Relaxed structures: Y6PSe3S2

One point defect at a time was put into Y6PSe3S2: Se-on-S antisite; N interstitial. The perfect cell has 36 atoms. Its lattice was held, and the atoms relaxed.

A neutral Se-on-S antisite in Y6PSe3S2 (C2/m), 36-atom cell, relaxed in r2SCAN:
36
Lattice="-1.1546 -5.9835 -6.6395 -1.1546 5.9835 -6.6395 9.2087 0 -6.6409" pbc="T T T"
Se 2.306 -0.019 -16.576
Y 6.915 -4.024 -14.776
Y 3.542 -1.956 -14.799
Y 6.869 0.007 -14.775
Y 3.472 1.965 -14.773
Y 6.916 4.026 -14.782
S 4.602 -3.99 -13.274
P 4.609 0.007 -13.275
S 8.052 1.994 -13.286
S 4.6 3.988 -13.274
Y 5.738 -1.957 -11.779
Y 5.739 1.96 -11.784
Y 2.381 0.063 -11.74
Se -0.021 -3.956 -9.983
Se 6.904 -3.974 -9.96
Se 3.452 -2.013 -9.962
Se -0.016 -0.019 -9.983
Se 6.904 0.003 -9.96
Se -0.007 3.971 -9.958
Se 6.904 3.978 -9.96
Se 3.467 2.027 -9.937
Y 1.065 -5.921 -8.18
Y 1.131 1.891 -8.178
Y 1.17 -1.964 -8.143
Y 4.568 -0.007 -8.133
S 2.3 -3.988 -6.64
S -1.155 -1.996 -6.645
P 2.3 -0.009 -6.64
P 9.199 0.007 -6.646
Se 2.3 3.989 -6.64
Y -0.027 -4.019 -5.147
Y 3.43 -1.964 -5.137
Y 0.032 -0.007 -5.147
Y 6.94 0.007 -5.146
Y 3.469 1.891 -5.102
Y -0.097 4.027 -5.12

A neutral Se-on-S antisite in Y6PSe3S2 (C2/m), 36-atom cell, relaxed in PBEsol:
36
Lattice="-1.1394 -5.9039 -6.5604 -1.1394 5.9039 -6.5604 9.0889 0 -6.5619" pbc="T T T"
Se 2.279 -0.024 -16.376
Y 6.816 -3.955 -14.611
Y 3.492 -1.947 -14.63
Y 6.795 0.006 -14.61
Y 3.414 1.953 -14.607
Y 6.819 3.957 -14.617
S 4.545 -3.939 -13.115
P 4.55 0.008 -13.115
S 7.944 1.965 -13.129
S 4.541 3.934 -13.117
Y 5.671 -1.947 -11.627
Y 2.333 0.067 -11.589
Y 5.673 1.949 -11.633
Se -0.018 -0.024 -9.867
Se 6.814 -3.929 -9.842
Se 3.406 -1.978 -9.844
Se 6.814 0.003 -9.842
Se 3.422 1.998 -9.815
Se -0.006 3.926 -9.838
Se 6.814 3.932 -9.842
Y 1.068 -5.837 -8.094
Y 1.146 -1.953 -8.055
Y 1.103 1.877 -8.092
Y 4.524 -0.005 -8.047
S 2.27 -3.932 -6.561
S -1.14 -1.97 -6.565
P 2.27 -0.008 -6.561
P 9.079 0.008 -6.568
Se 2.27 3.934 -6.561
Y -0.013 -3.951 -5.076
Y 3.394 -1.953 -5.066
Y 0.016 -0.005 -5.075
Y 6.834 0.006 -5.074
Y -0.091 3.957 -5.053
Y 3.437 1.877 -5.03
Se 1.118 1.998 -3.307

A neutral N interstitial in Y6PSe3S2 (C2/m), 36-atom cell, relaxed in r2SCAN:
37
Lattice="-1.1546 -5.9835 -6.6395 -1.1546 5.9835 -6.6395 9.2087 0 -6.6409" pbc="T T T"
P 6.884 0.008 -19.851
Se 5.767 -1.961 -16.616
Y 3.523 -1.92 -14.806
Y 6.818 -3.956 -14.703
Y 6.779 0.038 -14.717
Y 3.468 1.972 -14.721
Y 6.878 4.069 -14.746
S 4.512 -3.93 -13.187
P 4.515 0.029 -13.188
S 8.038 2.091 -13.215
S 4.581 4.04 -13.196
Y 5.768 -1.932 -11.789
Y 5.766 -5.895 -11.708
Y 5.718 1.971 -11.711
Y 2.138 -3.72 -11.623
Y -0.933 -1.91 -11.608
Y 2.179 -0.159 -11.619
N 1.142 -1.925 -10.823
Se 3.405 -5.898 -9.96
Se 3.407 2.036 -9.961
Se 6.888 -3.916 -9.91
Se 6.887 0.035 -9.912
Se 3.779 -1.96 -9.795
Se -0.243 0.331 -9.845
Y 1.134 -1.902 -8.583
Y 1.051 -5.917 -8.151
Y 1.117 2.014 -8.151
Y 4.569 0.097 -8.084
S 2.296 4.049 -6.944
S -1.116 -1.945 -6.724
S 2.254 -3.915 -6.649
P 2.257 0.044 -6.645
Y -0.089 -3.922 -5.163
Y -0.04 0.014 -5.171
Y 3.389 -1.905 -5.1
Se 1.086 -1.948 -3.326
Se 0.912 1.797 -3.218

A neutral N interstitial in Y6PSe3S2 (C2/m), 36-atom cell, relaxed in PBEsol:
37
Lattice="-1.1394 -5.9039 -6.5604 -1.1394 5.9039 -6.5604 9.0889 0 -6.5619" pbc="T T T"
P 6.793 0.01 -19.614
Se 5.698 -1.929 -16.413
Y 3.463 -1.902 -14.641
Y -0.086 0.066 -14.618
Y 6.702 0.05 -14.553
Y 3.415 1.96 -14.551
Y 6.783 4.004 -14.578
Y 6.726 -3.906 -14.542
S 7.933 2.062 -13.056
S 4.457 -3.869 -13.027
P 4.46 0.027 -13.03
Y 5.674 -5.826 -11.564
Y 5.708 -1.911 -11.638
Y 5.644 1.966 -11.566
Y 2.118 -3.693 -11.484
Y -0.94 -1.894 -11.475
Y 2.148 -0.137 -11.477
N 1.124 -1.905 -10.686
Se 3.359 -5.822 -9.838
Se 6.798 -3.868 -9.799
Se 6.799 0.035 -9.801
Se 3.362 2.006 -9.838
Se 3.717 -1.927 -9.699
Se -0.231 0.317 -9.74
Y 1.118 -1.885 -8.447
Y 1.099 1.996 -8.057
Y 4.521 0.094 -7.992
S 2.268 3.995 -6.83
S -1.108 -1.919 -6.653
S 2.225 -3.863 -6.568
P 2.229 0.042 -6.563
S 5.659 -1.917 -6.487
Y -0.078 -3.855 -5.098
Y -0.047 0.009 -5.106
Y 3.354 -1.892 -5.035
Se 1.073 -1.917 -3.28
Se 0.904 1.776 -3.188
